Relaxed structures: HfNb3WC5

One point defect at a time was put into HfNb3WC5: C vacancy (site 4 of 5); Hf-on-Nb antisite (site 1 of 3). The perfect cell has 40 atoms. Its lattice was held, and the atoms relaxed.

HfNb3WC5 (R3m), relaxed in r2SCAN+SOC:
{"group": "R3m", "cell": {"a": 3.177, "c": 38.722}, "sites": [["C", "3a", 0, 0, 0.0987], ["C", "3a", 0, 0, 0.2983], ["C", "3a", 0, 0, 0.5023], ["C", "3a", 0, 0, 0.6983], ["C", "3a", 0, 0, 0.9026], ["Hf", "3a", 0, 0, 0.8001], ["Nb", "3a", 0, 0, 0.2029], ["Nb", "3a", 0, 0, 0.3981], ["Nb", "3a", 0, 0, 0.9996], ["W", "3a", 0, 0, 0.599]]}

A neutral C vacancy (site 4 of 5) in HfNb3WC5 (R3m), 40-atom cell, relaxed in r2SCAN:
{"group": "R3m", "cell": {"a": 6.354, "c": 38.734}, "sites": [["C", "3a", 0, 0, 0.0034], ["C", "3a", 0, 0, 0.1985], ["C", "3a", 0, 0, 0.5986], ["C", "3a", 0, 0, 0.7966], ["C", "9b", 0.0013, 0.5007, 0.4025], ["C", "9b", 0.1668, 0.3337, 0.3359], ["C", "9b", 0.167, 0.334, 0.932], ["C", "9b", 0.1675, 0.3349, 0.5313], ["C", "9b", 0.1691, 0.3382, 0.1309], ["Hf", "3a", 0, 0, 0.3011], ["Hf", "9b", 0.0006, 0.5003, 0.3005], ["Nb", "3a", 0, 0, 0.5003], ["Nb", "3a", 0, 0, 0.7034], ["Nb", "3a", 0, 0, 0.8975], ["Nb", "9b", 0.0016, 0.5008, 0.8985], ["Nb", "9b", 0.0056, 0.5028, 0.7025], ["Nb", "9b", 0.1715, 0.343, 0.832], ["W", "3a", 0, 0, 0.098], ["W", "9b", 0.1678, 0.3356, 0.4339]]}

A neutral C vacancy (site 4 of 5) in HfNb3WC5 (R3m), 40-atom cell, relaxed in PBEsol:
{"group": "R3m", "cell": {"a": 6.307, "c": 38.522}, "sites": [["C", "3a", 0, 0, 0.2031], ["C", "3a", 0, 0, 0.4015], ["C", "3a", 0, 0, 0.8015], ["C", "3a", 0, 0, 0.9966], ["C", "9b", 0.0006, 0.5003, 0.4015], ["C", "9b", 0.0012, 0.5006, 0.8019], ["C", "9b", 0.004, 0.502, 0.2023], ["C", "9b", 0.1667, 0.3334, 0.3307], ["C", "9b", 0.1672, 0.3345, 0.9309], ["Hf", "3a", 0, 0, 0.699], ["Hf", "9b", 0.167, 0.3339, 0.0329], ["Nb", "3a", 0, 0, 0.1022], ["Nb", "3a", 0, 0, 0.2968], ["Nb", "3a", 0, 0, 0.5004], ["Nb", "9b", 0.0081, 0.5041, 0.5013], ["Nb", "9b", 0.1671, 0.3343, 0.4348], ["Nb", "9b", 0.17, 0.3399, 0.631], ["W", "3a", 0, 0, 0.9012], ["W", "9b", 0.0033, 0.5016, 0.8993]]}

A neutral C vacancy (site 4 of 5) in HfNb3WC5 (R3m), 40-atom cell, relaxed in r2SCAN+SOC:
{"group": "R3m", "cell": {"a": 6.353, "c": 38.722}, "sites": [["C", "3a", 0, 0, 0.3014], ["C", "3a", 0, 0, 0.4967], ["C", "3a", 0, 0, 0.7035], ["C", "3a", 0, 0, 0.9014], ["C", "9b", 0.0003, 0.5002, 0.4975], ["C", "9b", 0.0007, 0.5003, 0.9013], ["C", "9b", 0.0018, 0.5009, 0.302], ["C", "9b", 0.0047, 0.5023, 0.7024], ["C", "9b", 0.1674, 0.3349, 0.4308], ["Hf", "3a", 0, 0, 0.1989], ["Hf", "9b", 0.167, 0.3339, 0.5328], ["Nb", "3a", 0, 0, 0.6025], ["Nb", "3a", 0, 0, 0.7966], ["Nb", "3a", 0, 0, 0.9996], ["Nb", "9b", 0.0096, 0.5048, 0.0014], ["Nb", "9b", 0.1675, 0.3349, 0.9348], ["Nb", "9b", 0.1694, 0.3389, 0.1308], ["W", "3a", 0, 0, 0.4022], ["W", "9b", 0.0005, 0.5003, 0.3995]]}

A neutral Hf-on-Nb antisite (site 1 of 3) in HfNb3WC5 (R3m), 40-atom cell, relaxed in r2SCAN:
{"group": "R3m", "cell": {"a": 6.354, "c": 38.734}, "sites": [["C", "3a", 0, 0, 0.002], ["C", "3a", 0, 0, 0.1984], ["C", "3a", 0, 0, 0.4039], ["C", "3a", 0, 0, 0.5988], ["C", "3a", 0, 0, 0.8002], ["C", "9b", 0.0001, 0.5001, 0.1988], ["C", "9b", 0.0011, 0.5006, 0.0024], ["C", "9b", 0.0047, 0.5023, 0.7974], ["C", "9b", 0.1669, 0.3338, 0.9322], ["C", "9b", 0.1693, 0.3385, 0.7348], ["Hf", "3a", 0, 0, 0.3003], ["Hf", "3a", 0, 0, 0.4971], ["Hf", "9b", 0.1669, 0.3337, 0.6333], ["Nb", "3a", 0, 0, 0.7014], ["Nb", "3a", 0, 0, 0.8988], ["Nb", "9b", 0.0026, 0.5013, 0.5004], ["Nb", "9b", 0.0034, 0.5017, 0.7029], ["Nb", "9b", 0.1669, 0.3338, 0.2319], ["W", "3a", 0, 0, 0.1023], ["W", "9b", 0.1812, 0.3624, 0.4316]]}

A neutral Hf-on-Nb antisite (site 1 of 3) in HfNb3WC5 (R3m), 40-atom cell, relaxed in PBEsol:
{"group": "R3m", "cell": {"a": 6.307, "c": 38.522}, "sites": [["C", "3a", 0, 0, 0.1998], ["C", "3a", 0, 0, 0.4013], ["C", "3a", 0, 0, 0.596], ["C", "3a", 0, 0, 0.8017], ["C", "3a", 0, 0, 0.9979], ["C", "9b", 0.0005, 0.5002, 0.4013], ["C", "9b", 0.0009, 0.5004, 0.8011], ["C", "9b", 0.0035, 0.5017, 0.5985], ["C", "9b", 0.1672, 0.3344, 0.3309], ["C", "9b", 0.168, 0.3361, 0.5359], ["Hf", "3a", 0, 0, 0.5023], ["Hf", "3a", 0, 0, 0.6998], ["Hf", "9b", 0.0004, 0.5002, 0.6999], ["Nb", "3a", 0, 0, 0.1012], ["Nb", "3a", 0, 0, 0.2984], ["Nb", "9b", 0.0002, 0.5001, 0.1013], ["Nb", "9b", 0.1678, 0.3356, 0.8336], ["Nb", "9b", 0.1681, 0.3362, 0.6308], ["W", "3a", 0, 0, 0.8989], ["W", "9b", 0.0238, 0.5119, 0.901]]}

A neutral Hf-on-Nb antisite (site 1 of 3) in HfNb3WC5 (R3m), 40-atom cell, relaxed in r2SCAN+SOC:
{"group": "R3m", "cell": {"a": 6.353, "c": 38.722}, "sites": [["C", "3a", 0, 0, 0.096], ["C", "3a", 0, 0, 0.3016], ["C", "3a", 0, 0, 0.498], ["C", "3a", 0, 0, 0.6998], ["C", "3a", 0, 0, 0.9011], ["C", "9b", 0.0005, 0.5002, 0.9011], ["C", "9b", 0.0054, 0.5027, 0.0985], ["C", "9b", 0.1668, 0.3336, 0.6346], ["C", "9b", 0.1673, 0.3345, 0.831], ["C", "9b", 0.169, 0.3379, 0.036], ["Hf", "3a", 0, 0, 0.003], ["Hf", "3a", 0, 0, 0.1997], ["Hf", "9b", 0.0004, 0.5002, 0.2], ["Nb", "3a", 0, 0, 0.6012], ["Nb", "3a", 0, 0, 0.7986], ["Nb", "9b", 0.0005, 0.5003, 0.6014], ["Nb", "9b", 0.168, 0.336, 0.333], ["Nb", "9b", 0.1683, 0.3367, 0.1305], ["W", "3a", 0, 0, 0.3976], ["W", "9b", 0.0295, 0.5148, 0.4018]]}
